Rb4SSe (P4/mmm)

This crystal was derived from K4SSe (P4/mmm) by replacing K by Rb.

r2SCAN: meta-GGA DFT (VASP), gave the structure
G0W0@PBEsol: many-body GW (VASP), at the r2SCAN geometry

Computing times, on virtual CPUs of a shared AMD EPYC server
Method | k-points | One run
r2SCAN (VASP) | 5×5×3 | 90 s on 1 CPU
LAK (VASP) | 5×5×3 | 2.2 min on 1 CPU
MS-B86bl (VASP) | 5×5×3 | 83 s on 1 CPU
DD-RSH-CAM (VASP) | 3×3×2 | 3.2 min on 1 CPU
HSE06 (VASP) | 3×3×2 | 5.2 min on 1 CPU
G0W0@PBEsol (VASP) | 3×3×2 | 2.6 min on 12 CPUs
evGW@r2SCAN (VASP) | 2×2×2 | 7 min on 12 CPUs
One run is the wall time to compute the 6-atom cell from scratch, at fixed geometry with those k-points, plus any analysis of its bands, orbitals and charges, which differs between methods. One run of DD-RSH-CAM (VASP) leaves out the run for its permittivity. Semilocal runs correct the energies, forces and stresses of HSE06 (VASP) for a coarse k-mesh, and a single run's time leaves them out.

The G0W0@PBEsol gap is rough, as its basis and k-mesh aren't fully converged. The formation energy's elemental references include the S8 molecule. For the thermal conductivity, force constants were fitted to randomly displaced supercells, with k-meshes of their own, for the phonons' Boltzmann equation with three-phonon, four-phonon and isotope scattering. The crystal is perfect, ordered and at its 0 K volume, and conduction and scattering by electrons are left out. With r2SCAN or PBEsol, half of about 90 measured crystals came within a fifth and nine in ten within a factor of 2, not counting the softest and most anharmonic, for which no value is given. Heat that tunnels between modes is added, by Wigner's formula. Where no program gave Born charges under r2SCAN, PBEsol's were used, which in eleven tests changed a value by up to 4%. A random alloy can conduct several times less than an ordered one, and tens of times less if its masses differ widely.

data_Rb4SSe
_symmetry_space_group_name_H-M 'P4/mmm'
_symmetry_Int_Tables_number 123
_cell_length_a 5.591
_cell_length_b 5.591
_cell_length_c 7.923
_cell_angle_alpha 90
_cell_angle_beta 90
_cell_angle_gamma 90
loop_
_atom_site_label
_atom_site_fract_x
_atom_site_fract_y
_atom_site_fract_z
S1 0.5 0.5 0.5
Rb1 0 0.5 0.257
Se1 0 0 0

Property | r2SCAN | G0W0@PBEsol
Band gap (eV) | 2.25 | 3.27
Formation energy (eV/atom) | −1.239 | n/a
Volume per atom (Å³) | 41.28 | n/a
Mean lattice thermal conductivity at 300 K (W/(m K)) | 1.92 | n/a

In r2SCAN the gap is nearly direct; the valence edge is mainly S p. evGW@r2SCAN tends to overestimate gaps. The self-consistent evGW@r2SCAN in the program VASP gives a band gap of 4.16 eV. PBEsol+D3(BJ) in the program GPAW disagrees on the volume per atom, giving 37.48 Å³. MS-B86bl in the program VASP disagrees on the volume per atom, giving 44.26 Å³.

At 0 K, r2SCAN finds no imaginary vibration at the zone centre.